Relaxed structures: NpPt3

One point defect at a time was put into NpPt3: Pt vacancy (site 1 of 2); Np vacancy (site 1 of 2); Np interstitial. The perfect cell has 32 atoms. In each cell the atoms and the lattice relaxed.

NpPt3 (P63/mmc), spin-polarized, relaxed in PBEsol:
{"group": "P6_3/mmc", "cell": {"a": 5.781, "c": 9.498}, "sites": [["Np", "2a", 0, 0, 0], ["Np", "2c", "1/3", "2/3", 0.25], ["Pt", "6g", 0, 0.5, 0], ["Pt", "6h", 0.172, 0.3441, 0.75]]}

A neutral Pt vacancy (site 1 of 2) in NpPt3 (P63/mmc), 32-atom cell, spin-polarized, relaxed in PBEsol:
{"group": "C2/m", "cell": {"a": 10.019, "b": 5.749, "c": 18.918, "beta": 90.67}, "sites": [["Np", "2a", 0, 0, 0], ["Np", "2c", 0, 0, 0.5], ["Np", "4i", 0.0044, 0, 0.2511], ["Np", "4i", 0.1567, 0.5, 0.619], ["Np", "4i", 0.169, 0.5, 0.1263], ["Pt", "2b", 0, 0.5, 0], ["Pt", "4e", 0.25, 0.25, 0], ["Pt", "4f", 0.25, 0.25, 0.5], ["Pt", "4i", 0.0043, 0.5, 0.2522], ["Pt", "4i", 0.1733, 0, 0.6229], ["Pt", "4i", 0.1752, 0, 0.1261], ["Pt", "8j", 0.0832, 0.2572, 0.8743], ["Pt", "8j", 0.0877, 0.2565, 0.3775], ["Pt", "8j", 0.2444, 0.2517, 0.7476]]}

A neutral Np vacancy (site 1 of 2) in NpPt3 (P63/mmc), 32-atom cell, spin-polarized, relaxed in PBEsol:
{"group": "P-3m1", "cell": {"a": 5.725, "c": 18.88}, "sites": [["Np", "1b", 0, 0, 0.5], ["Np", "2c", 0, 0, 0.2442], ["Np", "2d", "1/3", "2/3", 0.3728], ["Np", "2d", "1/3", "2/3", 0.882], ["Pt", "3e", 0, 0.5, 0], ["Pt", "3f", 0, 0.5, 0.5], ["Pt", "6i", 0.0012, 0.5006, 0.7536], ["Pt", "6i", 0.1694, 0.3387, 0.1215], ["Pt", "6i", 0.1706, 0.3413, 0.6275]]}
